Relaxed structures: NaBiSSe

Biaxial strain was applied to NaBiSSe in the (110) plane. Positive strain is tensile. The atoms and the rest of the lattice relaxed, so that the only stress is the imposed one.

NaBiSSe (I41md), -0.5% biaxial strain in the (110) plane, relaxed in PBE (GPAW):
{"group": "Fdd2", "cell": {"a": 8.191, "b": 8.262, "c": 11.996}, "sites": [["Bi", "8a", 0, 0, 0.493], ["Na", "8a", 0, 0, 0.0078], ["S", "8a", 0, 0, 0.2594], ["Se", "8a", 0, 0, 0.7397]]}

NaBiSSe (I41md), -1% biaxial strain in the (110) plane, relaxed in PBE (GPAW):
{"group": "Fdd2", "cell": {"a": 8.15, "b": 8.292, "c": 11.936}, "sites": [["Bi", "8a", 0, 0, 0.007], ["Na", "8a", 0, 0, 0.4926], ["S", "8a", 0, 0, 0.2413], ["Se", "8a", 0, 0, 0.7592]]}

NaBiSSe (I41md), -1.5% biaxial strain in the (110) plane, relaxed in PBE (GPAW):
{"group": "Fdd2", "cell": {"a": 8.109, "b": 8.322, "c": 11.876}, "sites": [["Bi", "8a", 0, 0, 0.007], ["Na", "8a", 0, 0, 0.4929], ["S", "8a", 0, 0, 0.242], ["Se", "8a", 0, 0, 0.7582]]}

NaBiSSe (I41md), -1.5% biaxial strain in the (110) plane, other dimensions held, relaxed in PBE (GPAW):
{"group": "Fdd2", "cell": {"a": 8.109, "b": 8.232, "c": 11.876}, "sites": [["Bi", "8a", 0, 0, 0.0069], ["Na", "8a", 0, 0, 0.4927], ["S", "8a", 0, 0, 0.2421], ["Se", "8a", 0, 0, 0.7583]]}
